Orthorhombic VMoNbC3 from first principles

VMoNbC3 was modelled from VTaNbC3 (Imm2; itself made from TaC by substitution) by replacing Ta by Mo.

r2SCAN: meta-GGA DFT (our DFT code), gave the structure
PBEsol: plane-wave DFT (our DFT code), relaxed for itself

Computing times, on virtual CPUs of a shared AMD EPYC server
Method | k-points | One run
r2SCAN (our DFT code) | 12×12×12 | 1.7 min on 1 CPU
PBEsol (our DFT code) | 12×12×12 | 69 s on 1 CPU
OFR2 (VASP) | 12×12×12 | not given
r2SCAN (our DFT code, second run) | 12×12×12 | 56 s on 1 CPU
HSE06 (our DFT code) | 10×10×10 | 72 s on 6 CPUs
HISS+SOC (our DFT code) | 10×10×10 | 5.7 min on 16 CPUs
One run is the wall time to compute the 6-atom cell from scratch, at fixed geometry with those k-points, plus any analysis of its bands, orbitals and charges, which differs between methods.

The formation energy's elemental references include diamond-cubic C. The plasma energy is the unscreened one, from the bands' slopes on the Fermi surface, which was sampled on a fine grid of its own, and not on the k-mesh. It is not the plasmon's energy, which is shifted by transitions between bands. Among metals that have been measured, Drude fits to optical data mostly come within 10% of such values for simple and noble metals. They are up to about 40% lower for transition metals and their compounds, and lower still for strongly correlated ones. The mean over directions is a root mean square. The product ρλ of resistivity and mean free path follows from the Fermi surface alone, which was sampled on a fine grid of its own, and not on the k-mesh. It assumes one mean free path λ for all electrons, and gives neither ρ nor λ by itself. The smaller it is, the less resistivity a thin film's or wire's surfaces add. As a guide to real films it is rough: among metals that have been measured, fits to resistivity against thickness match it for some, and are larger for most, at times tenfold. The mean over directions is a harmonic one.

data_VMoNbC3
_symmetry_space_group_name_H-M 'Imm2'
_symmetry_Int_Tables_number 44
_cell_length_a 3.062
_cell_length_b 4.35
_cell_length_c 9.198
_cell_angle_alpha 90
_cell_angle_beta 90
_cell_angle_gamma 90
loop_
_atom_site_label
_atom_site_fract_x
_atom_site_fract_y
_atom_site_fract_z
C1 0 0.5 0.3317
C2 0.5 0 0.4924
C3 0.5 0 0.175
V1 0 0 0.3322
Nb1 0 0 0.0012
Mo1 0 0 0.6674

At 0 K, PBEsol finds an imaginary vibration in a supercell of 384 atoms, which may only come from too few k-points.

Property | Method and value
Formation energy (eV/atom) | r2SCAN gives −0.376, PBEsol gives −0.346
Volume per atom (Å³) | r2SCAN gives 10.21, PBEsol gives 10.00
Drude plasma energy (mean over directions), in eV | r2SCAN gives 5.83, PBEsol gives 6.01
Resistivity times mean free path, ρλ (mean over directions), in 10⁻¹⁶ Ω m² | r2SCAN gives 7.53, PBEsol gives 7.21

It has no band gap in r2SCAN, and the states at the Fermi level are mainly V d and Mo d. It has none in HSE06 or HISS+SOC either.